Relaxed structures: InGa3P4

In InGa3P4, a fraction x of the Ga atoms was replaced by Al. Every composition used one cell of 8 atoms with 3 of these sites, and the atoms and the lattice relaxed.

InGa3P4 (Cm), relaxed in PBE (VASP):
{"group": "Cm", "cell": {"a": 14.739, "b": 3.958, "c": 6.869, "beta": 117.62}, "sites": [["Ga", "2a", 0.0004, 0, 0.6647], ["Ga", "2a", 0.2465, 0.5, 0.08], ["Ga", "2a", 0.2535, 0, 0.5871], ["In", "2a", 0.4992, 0, 0.1677], ["P", "2a", 0.0628, 0.5, 0.8829], ["P", "2a", 0.071, 0, 0.4181], ["P", "2a", 0.3046, 0, 0.9735], ["P", "2a", 0.314, 0.5, 0.4781]]}

InAlGa2P4 (Cm), relaxed in PBE (VASP):
{"group": "Cm", "cell": {"a": 14.737, "b": 3.957, "c": 6.871, "beta": 117.73}, "sites": [["Al", "2a", 0.2539, 0, 0.5867], ["Ga", "2a", 0.0003, 0, 0.6643], ["Ga", "2a", 0.2466, 0.5, 0.0802], ["In", "2a", 0.499, 0, 0.1679], ["P", "2a", 0.0627, 0.5, 0.8832], ["P", "2a", 0.0716, 0, 0.4191], ["P", "2a", 0.3042, 0, 0.9721], ["P", "2a", 0.3137, 0.5, 0.4785]]}

InAl2GaP4 (Cm), relaxed in PBE (VASP):
{"group": "Cm", "cell": {"a": 14.707, "b": 3.962, "c": 6.858, "beta": 117.54}, "sites": [["Al", "2a", 0.0005, 0, 0.6663], ["Al", "2a", 0.2469, 0.5, 0.0804], ["Ga", "2a", 0.2533, 0, 0.5862], ["In", "2a", 0.4991, 0, 0.1675], ["P", "2a", 0.0633, 0.5, 0.8819], ["P", "2a", 0.0706, 0, 0.4187], ["P", "2a", 0.3039, 0, 0.9733], ["P", "2a", 0.3143, 0.5, 0.4777]]}

InAl3P4 (Cm), relaxed in PBE (VASP):
{"group": "Cm", "cell": {"a": 14.707, "b": 3.96, "c": 6.862, "beta": 117.68}, "sites": [["Al", "2a", 0.2462, 0.5, 0.4135], ["Al", "2a", 0.2529, 0, 0.9191], ["Al", "2a", 0.4997, 0.5, 0.3345], ["In", "2a", 0.001, 0.5, 0.8326], ["P", "2a", 0.1861, 0, 0.5219], ["P", "2a", 0.1965, 0.5, 0.028], ["P", "2a", 0.4287, 0.5, 0.5803], ["P", "2a", 0.4368, 0, 0.1181]]}
